Relaxed structures: AgPO3

In AgPO3, every Ag atom was replaced by Li, Na or In. Each began in the structure of AgPO3, and the atoms and the lattice relaxed within its symmetry.

AgPO3 (R3m), unstable to distortion according to a learned potential, relaxed in optB88-vdW (SIESTA):
{"group": "R3m", "cell": {"a": 5.508, "c": 7.602}, "sites": [["Ag", "3a", 0, 0, 0.9916], ["O", "9b", 0.1745, 0.349, 0.2459], ["P", "3a", 0, 0, 0.5722]]}

LiPO3 (R3m), unstable to distortion according to a learned potential, relaxed in optB88-vdW (SIESTA):
{"group": "R3m", "cell": {"a": 5.483, "c": 7.845}, "sites": [["Li", "3a", 0, 0, 0.0933], ["O", "9b", 0.175, 0.3499, 0.2209], ["P", "3a", 0, 0, 0.5455]]}

NaPO3 (R3m), unstable to distortion according to a learned potential, relaxed in optB88-vdW (SIESTA):
{"group": "R3m", "cell": {"a": 5.49, "c": 7.919}, "sites": [["Na", "3a", 0, 0, 0.027], ["O", "9b", 0.1748, 0.3496, 0.2378], ["P", "3a", 0, 0, 0.5609]]}

InPO3 (R3m), unstable to distortion according to a learned potential, relaxed in optB88-vdW (SIESTA):
{"group": "R3m", "cell": {"a": 5.541, "c": 6.886}, "sites": [["In", "3a", 0, 0, 0.9996], ["O", "9b", 0.1753, 0.3506, 0.2291], ["P", "3a", 0, 0, 0.6146]]}

NaPO3 (R3m), held on the lattice of AgPO3, relaxed in optB88-vdW (SIESTA):
{"group": "R3m", "cell": {"a": 5.508, "c": 7.601}, "sites": [["Na", "3a", 0, 0, 0.0228], ["O", "9b", 0.1755, 0.351, 0.2393], ["P", "3a", 0, 0, 0.5605]]}
